Relaxed structures: Hf3ZrC4

One point defect at a time was put into Hf3ZrC4: C vacancy (next to 3 Hf and 3 Zr); Hf vacancy (site 1 of 2). The perfect cell has 32 atoms. Its lattice was held, and the atoms relaxed.

A neutral C vacancy (next to 3 Hf and 3 Zr) in Hf3ZrC4 (R-3m), 32-atom cell, relaxed in PBE (GPAW):
{"group": "R3m", "cell": {"a": 6.604, "c": 32.349}, "sites": [["C", "3a", 0, 0, 0.1256], ["C", "3a", 0, 0, 0.3748], ["C", "3a", 0, 0, 0.6242], ["C", "9b", 0.0001, 0.5, 0.8755], ["C", "9b", 0.002, 0.501, 0.6246], ["C", "9b", 0.1667, 0.3334, 0.7082], ["C", "9b", 0.1675, 0.335, 0.4582], ["Hf", "3a", 0, 0, 0.2499], ["Hf", "3a", 0, 0, 0.7499], ["Hf", "3a", 0, 0, 0.9998], ["Hf", "9b", 0.0014, 0.5007, 0.0007], ["Hf", "9b", 0.0091, 0.5046, 0.2519], ["Hf", "9b", 0.1673, 0.3346, 0.0825], ["Zr", "3a", 0, 0, 0.5004], ["Zr", "9b", 0.171, 0.3421, 0.8317]]}

A neutral Hf vacancy (site 1 of 2) in Hf3ZrC4 (R-3m), 32-atom cell, relaxed in PBE (GPAW):
{"group": "R3m", "cell": {"a": 6.604, "c": 32.349}, "sites": [["C", "3a", 0, 0, 0.1238], ["C", "3a", 0, 0, 0.3754], ["C", "3a", 0, 0, 0.6258], ["C", "3a", 0, 0, 0.8749], ["C", "9b", 0.0006, 0.5003, 0.8759], ["C", "9b", 0.0132, 0.5066, 0.1262], ["C", "9b", 0.167, 0.3339, 0.9582], ["C", "9b", 0.1729, 0.3457, 0.7066], ["Hf", "3a", 0, 0, 0.2504], ["Hf", "3a", 0, 0, 0.9992], ["Hf", "9b", 0.0001, 0.5, 0.2502], ["Hf", "9b", 0.0003, 0.5002, 0.7496], ["Hf", "9b", 0.1691, 0.3381, 0.3348], ["Zr", "3a", 0, 0, 0.5006], ["Zr", "9b", 0.0042, 0.5021, 0.4986]]}
